Crystal record: NaCu4Se3 (P4/mmm)

NaCu4Se3 was derived from KCu4Se3 (P4/mmm) by replacing K by Na.

VASP relaxed the cell in r2SCAN, with PBE PAW potentials (Na_pv, Cu, Se), a 500 eV cutoff, Gaussian smearing of 0.1 eV. A copy was also relaxed with PBEsol (VASP), the machine-learned potential PET-OMAD-S and revPBE (GPAW).

Computing times, on virtual CPUs of a shared server
Method | k-points | One run
r2SCAN (VASP) | 10×10×4 | not given
r2SCAN (GPAW) | 10×10×4 | 2.9 min on 8 CPUs
PBEsol (VASP) | 10×10×4 | not given
revPBE (GPAW) | 10×10×4 | 2 min on 4 CPUs
r2SCAN+rVV10 (VASP) | 10×10×4 | not given
PET-OMAD-S | n/a | under 1 s on 1 CPU
One run is the wall time to compute the 8-atom cell from scratch, at fixed geometry with those k-points, plus any analysis of its bands, orbitals and charges, which differs between methods.

The density of states is a broadened average over interpolated bands, and can be 20% or more from the value at the Fermi level itself.

The crystal is tetragonal (P4/mmm). Its primitive cell in fractional coordinates:
a, b, c = 3.88, 3.88, 9.708 Å; α, β, γ = 90°, 90°, 90°
Na 0.5 0.5 0.5
Cu 0.5 0 0.1691
Cu 0 0.5 0.8309
Cu 0.5 0 0.8309
Cu 0 0.5 0.1691
Se 0 0 0.3176
Se 0 0 0.6824
Se 0.5 0.5 0

Property | r2SCAN | PBEsol | PET-OMAD-S | revPBE
Formation energy (eV/atom) | −0.390 | −0.302 | −0.294 | −0.284
Volume per atom (Å³) | 18.27 | 17.72 | 17.71 | 19.49
Density of states at E_F (states/eV per atom) | 0.37 | 0.35 | n/a | 0.41
Highest phonon at Γ (cm⁻¹) | n/a | 204 | 199 | n/a

It has no band gap in r2SCAN, and the states at the Fermi level are mainly Cu d and Se p.

At 0 K, PBEsol finds almost no stiffness against one strain.